Relaxed structures: TiTa4

Biaxial strain was applied to TiTa4 in the (0001) plane. Positive strain is tensile. Indices refer to the conventional cell of the ordered crystal (R-3m). On the cubic axes of the simpler crystal in which Ti and Ta aren't told apart, (0001) is of the type {111}. The atoms and the rest of the lattice relaxed, so that the only stress is the imposed one.

TiTa4 (R-3m), relaxed in mBEEF (VASP):
{"group": "R-3m", "cell": {"a": 4.614, "c": 13.946}, "sites": [["Ta", "6c", 0, 0, 0.2033], ["Ta", "6c", 0, 0, 0.4001], ["Ti", "3a", 0, 0, 0]]}

TiTa4 (R-3m), relaxed in r2SCAN+SOC (our DFT code):
{"group": "R-3m", "cell": {"a": 4.658, "c": 14.204}, "sites": [["Ta", "6c", 0, 0, 0.2013], ["Ta", "6c", 0, 0, 0.3991], ["Ti", "3a", 0, 0, 0]]}

TiTa4 (R-3m), relaxed in HISS (our DFT code):
{"group": "R-3m", "cell": {"a": 4.651, "c": 14.338}, "sites": [["Ta", "6c", 0, 0, 0.2018], ["Ta", "6c", 0, 0, 0.3974], ["Ti", "3a", 0, 0, 0]]}

TiTa4 (R-3m), -1.2% biaxial strain in the (0001) plane, relaxed in r2SCAN (our DFT code):
{"group": "R-3m", "cell": {"a": 4.605, "c": 14.383}, "sites": [["Ta", "6c", 0, 0, 0.2017], ["Ta", "6c", 0, 0, 0.3986], ["Ti", "3a", 0, 0, 0]]}

TiTa4 (R-3m), -1.2% biaxial strain in the (0001) plane, relaxed in PBEsol (our DFT code):
{"group": "R-3m", "cell": {"a": 4.569, "c": 14.26}, "sites": [["Ta", "6c", 0, 0, 0.2017], ["Ta", "6c", 0, 0, 0.3988], ["Ti", "3a", 0, 0, 0]]}

TiTa4 (R-3m), -1.2% biaxial strain in the (0001) plane, relaxed in LDA (VASP):
{"group": "R-3m", "cell": {"a": 4.539, "c": 14.152}, "sites": [["Ta", "6c", 0, 0, 0.2017], ["Ta", "6c", 0, 0, 0.3987], ["Ti", "3a", 0, 0, 0]]}

TiTa4 (R-3m), -1.2% biaxial strain in the (0001) plane, relaxed in mBEEF (VASP):
{"group": "R-3m", "cell": {"a": 4.559, "c": 14.136}, "sites": [["Ta", "6c", 0, 0, 0.2029], ["Ta", "6c", 0, 0, 0.3997], ["Ti", "3a", 0, 0, 0]]}

TiTa4 (R-3m), -1.2% biaxial strain in the (0001) plane, relaxed in r2SCAN+SOC (our DFT code):
{"group": "R-3m", "cell": {"a": 4.602, "c": 14.383}, "sites": [["Ta", "6c", 0, 0, 0.2012], ["Ta", "6c", 0, 0, 0.3988], ["Ti", "3a", 0, 0, 0]]}

TiTa4 (R-3m), -1.2% biaxial strain in the (0001) plane, relaxed in HISS (our DFT code):
{"group": "R-3m", "cell": {"a": 4.595, "c": 14.468}, "sites": [["Ta", "6c", 0, 0, 0.2019], ["Ta", "6c", 0, 0, 0.3967], ["Ti", "3a", 0, 0, 0]]}

TiTa4 (R-3m), -1.2% biaxial strain in the (0001) plane, relaxed in HSE06 (our DFT code):
{"group": "R-3m", "cell": {"a": 4.607, "c": 14.388}, "sites": [["Ta", "6c", 0, 0, 0.2019], ["Ta", "6c", 0, 0, 0.3976], ["Ti", "3a", 0, 0, 0]]}

TiTa4 (R-3m), -2.4% biaxial strain in the (0001) plane, relaxed in r2SCAN (our DFT code):
{"group": "R-3m", "cell": {"a": 4.549, "c": 14.561}, "sites": [["Ta", "6c", 0, 0, 0.2014], ["Ta", "6c", 0, 0, 0.3985], ["Ti", "3a", 0, 0, 0]]}

TiTa4 (R-3m), -2.4% biaxial strain in the (0001) plane, relaxed in PBEsol (our DFT code):
{"group": "R-3m", "cell": {"a": 4.514, "c": 14.452}, "sites": [["Ta", "6c", 0, 0, 0.2014], ["Ta", "6c", 0, 0, 0.3986], ["Ti", "3a", 0, 0, 0]]}

TiTa4 (R-3m), -2.4% biaxial strain in the (0001) plane, relaxed in LDA (VASP):
{"group": "R-3m", "cell": {"a": 4.484, "c": 14.351}, "sites": [["Ta", "6c", 0, 0, 0.2015], ["Ta", "6c", 0, 0, 0.3986], ["Ti", "3a", 0, 0, 0]]}

TiTa4 (R-3m), -2.4% biaxial strain in the (0001) plane, relaxed in mBEEF (VASP):
{"group": "R-3m", "cell": {"a": 4.503, "c": 14.337}, "sites": [["Ta", "6c", 0, 0, 0.2026], ["Ta", "6c", 0, 0, 0.3997], ["Ti", "3a", 0, 0, 0]]}

TiTa4 (R-3m), -2.4% biaxial strain in the (0001) plane, relaxed in r2SCAN+SOC (our DFT code):
{"group": "R-3m", "cell": {"a": 4.546, "c": 14.555}, "sites": [["Ta", "6c", 0, 0, 0.201], ["Ta", "6c", 0, 0, 0.3986], ["Ti", "3a", 0, 0, 0]]}

TiTa4 (R-3m), -2.4% biaxial strain in the (0001) plane, relaxed in HISS (our DFT code):
{"group": "R-3m", "cell": {"a": 4.539, "c": 14.594}, "sites": [["Ta", "6c", 0, 0, 0.2019], ["Ta", "6c", 0, 0, 0.3963], ["Ti", "3a", 0, 0, 0]]}

TiTa4 (R-3m), -2.4% biaxial strain in the (0001) plane, relaxed in HSE06 (our DFT code):
{"group": "R-3m", "cell": {"a": 4.551, "c": 14.54}, "sites": [["Ta", "6c", 0, 0, 0.2019], ["Ta", "6c", 0, 0, 0.3973], ["Ti", "3a", 0, 0, 0]]}

TiTa4 (R-3m), -3.6% biaxial strain in the (0001) plane, relaxed in r2SCAN (our DFT code):
{"group": "R-3m", "cell": {"a": 4.493, "c": 14.758}, "sites": [["Ta", "6c", 0, 0, 0.2011], ["Ta", "6c", 0, 0, 0.3984], ["Ti", "3a", 0, 0, 0]]}

TiTa4 (R-3m), -3.6% biaxial strain in the (0001) plane, relaxed in PBEsol (our DFT code):
{"group": "R-3m", "cell": {"a": 4.458, "c": 14.664}, "sites": [["Ta", "6c", 0, 0, 0.201], ["Ta", "6c", 0, 0, 0.3985], ["Ti", "3a", 0, 0, 0]]}

TiTa4 (R-3m), -3.6% biaxial strain in the (0001) plane, relaxed in LDA (VASP):
{"group": "R-3m", "cell": {"a": 4.428, "c": 14.569}, "sites": [["Ta", "6c", 0, 0, 0.2011], ["Ta", "6c", 0, 0, 0.3984], ["Ti", "3a", 0, 0, 0]]}

TiTa4 (R-3m), -3.6% biaxial strain in the (0001) plane, relaxed in mBEEF (VASP):
{"group": "R-3m", "cell": {"a": 4.448, "c": 14.569}, "sites": [["Ta", "6c", 0, 0, 0.2021], ["Ta", "6c", 0, 0, 0.3995], ["Ti", "3a", 0, 0, 0]]}

TiTa4 (R-3m), -3.6% biaxial strain in the (0001) plane, relaxed in r2SCAN+SOC (our DFT code):
{"group": "R-3m", "cell": {"a": 4.49, "c": 14.741}, "sites": [["Ta", "6c", 0, 0, 0.2007], ["Ta", "6c", 0, 0, 0.3985], ["Ti", "3a", 0, 0, 0]]}

TiTa4 (R-3m), -3.6% biaxial strain in the (0001) plane, relaxed in HISS (our DFT code):
{"group": "R-3m", "cell": {"a": 4.484, "c": 14.735}, "sites": [["Ta", "6c", 0, 0, 0.2019], ["Ta", "6c", 0, 0, 0.3961], ["Ti", "3a", 0, 0, 0]]}

TiTa4 (R-3m), -3.6% biaxial strain in the (0001) plane, relaxed in HSE06 (our DFT code):
{"group": "R-3m", "cell": {"a": 4.495, "c": 14.72}, "sites": [["Ta", "6c", 0, 0, 0.2016], ["Ta", "6c", 0, 0, 0.3977], ["Ti", "3a", 0, 0, 0]]}

TiTa4 (R-3m), -3.6% biaxial strain in the (0001) plane, other dimensions held, relaxed in r2SCAN (our DFT code):
{"group": "R-3m", "cell": {"a": 4.493, "c": 14.205}, "sites": [["Ta", "6c", 0, 0, 0.2013], ["Ta", "6c", 0, 0, 0.3984], ["Ti", "3a", 0, 0, 0]]}

TiTa4 (R-3m), -3.6% biaxial strain in the (0001) plane, other dimensions held, relaxed in PBEsol (our DFT code):
{"group": "R-3m", "cell": {"a": 4.458, "c": 14.092}, "sites": [["Ta", "6c", 0, 0, 0.2012], ["Ta", "6c", 0, 0, 0.3986], ["Ti", "3a", 0, 0, 0]]}

TiTa4 (R-3m), -3.6% biaxial strain in the (0001) plane, other dimensions held, relaxed in LDA (VASP):
{"group": "R-3m", "cell": {"a": 4.428, "c": 13.963}, "sites": [["Ta", "6c", 0, 0, 0.2012], ["Ta", "6c", 0, 0, 0.3985], ["Ti", "3a", 0, 0, 0]]}

TiTa4 (R-3m), -3.6% biaxial strain in the (0001) plane, other dimensions held, relaxed in mBEEF (VASP):
{"group": "R-3m", "cell": {"a": 4.448, "c": 13.946}, "sites": [["Ta", "6c", 0, 0, 0.2024], ["Ta", "6c", 0, 0, 0.3995], ["Ti", "3a", 0, 0, 0]]}

TiTa4 (R-3m), -3.6% biaxial strain in the (0001) plane, other dimensions held, relaxed in r2SCAN+SOC (our DFT code):
{"group": "R-3m", "cell": {"a": 4.49, "c": 14.208}, "sites": [["Ta", "6c", 0, 0, 0.2008], ["Ta", "6c", 0, 0, 0.3985], ["Ti", "3a", 0, 0, 0]]}

TiTa4 (R-3m), -3.6% biaxial strain in the (0001) plane, other dimensions held, relaxed in HISS (our DFT code):
{"group": "R-3m", "cell": {"a": 4.484, "c": 14.336}, "sites": [["Ta", "6c", 0, 0, 0.2016], ["Ta", "6c", 0, 0, 0.3967], ["Ti", "3a", 0, 0, 0]]}

TiTa4 (R-3m), -3.6% biaxial strain in the (0001) plane, other dimensions held, relaxed in HSE06 (our DFT code):
{"group": "R-3m", "cell": {"a": 4.495, "c": 14.247}, "sites": [["Ta", "6c", 0, 0, 0.2015], ["Ta", "6c", 0, 0, 0.3976], ["Ti", "3a", 0, 0, 0]]}
